Computed properties of ZrRuCu2 (P4/mmm)

ZrRuCu2 was built from ZrRuAu2 (P4/mmm) by replacing Au by Cu.

Structure relaxed by r2SCAN in our DFT code. Relaxed separately: PBEsol (our DFT code).

Computing times, on virtual CPUs of a shared AMD EPYC server
Method | k-points | One run
r2SCAN (our DFT code) | 9×9×8 | 32 s on 1 CPU
PBEsol (our DFT code) | 9×9×8 | 20 s on 1 CPU
OFR2 (VASP) | 9×9×8 | not given
r2SCAN+SOC (our DFT code) | 9×9×8 | 64 s on 1 CPU
HSE06 (our DFT code) | 7×7×7 | 42 s on 2 CPUs
PBEsol+DMFT (w2dynamics) | 14×14×12 | not given
One run is the wall time to compute the 4-atom cell from scratch, at fixed geometry with those k-points, plus any analysis of its bands, orbitals and charges, which differs between methods. DMFT's k-points and times are for primitive cells, which can have fewer atoms, and one run covers its bands and all the iterations of its loop.

The plasma energy is the unscreened one, from the bands' slopes on the Fermi surface, which was sampled on a fine grid of its own, and not on the k-mesh. It is not the plasmon's energy, which is shifted by transitions between bands. Among metals that have been measured, Drude fits to optical data mostly come within 10% of such values for simple and noble metals. They are up to about 40% lower for transition metals and their compounds, and lower still for strongly correlated ones. The mean over directions is a root mean square. The resistivity is only the part that phonons cause in a perfect, ordered crystal, by the Boltzmann equation with harmonic phonons and no thermal expansion. In tests, half of 74 compounds measured 1.1 to 2 times r2SCAN's value, or 1.2 to 2.1 times PBEsol's, in part from their defects. A quarter measured more, carbides often several times as much, and a few about a third less than was computed. The mean over directions is the inverse of the mean conductivity, and is near a polycrystal's value.

Formation energy (eV/atom): r2SCAN gives −0.240, PBEsol gives −0.224
Volume per atom (Å³): r2SCAN gives 14.38, PBEsol gives 14.11
Resistivity from phonons at 300 K (mean over directions), in μΩ cm: r2SCAN gives 14.1, PBEsol gives 13.3
Drude plasma energy (mean over directions), in eV: r2SCAN gives 2.96, PBEsol gives 2.92

It has no band gap in r2SCAN. It has none in HSE06 either. Dynamical mean-field theory (PBEsol+DMFT in w2dynamics; U = 4.7 eV and J = 0.62 eV on Ru d) describes the paramagnet at 600 K. Such results depend on U and J. The paramagnet is a Fermi liquid. It has a mass enhancement of 1.0 and no large unscreened d moment.

At 0 K, r2SCAN finds no imaginary vibration in a supercell of 108 atoms.

{"space_group": "P4/mmm (No. 123)", "abc_angstrom": [3.718, 3.718, 4.161], "angles": [90, 90, 90], "sites": [["Zr", "1a", 0, 0, 0], ["Ru", "1c", 0.5, 0.5, 0], ["Cu", "2e", 0, 0.5, 0.5]]}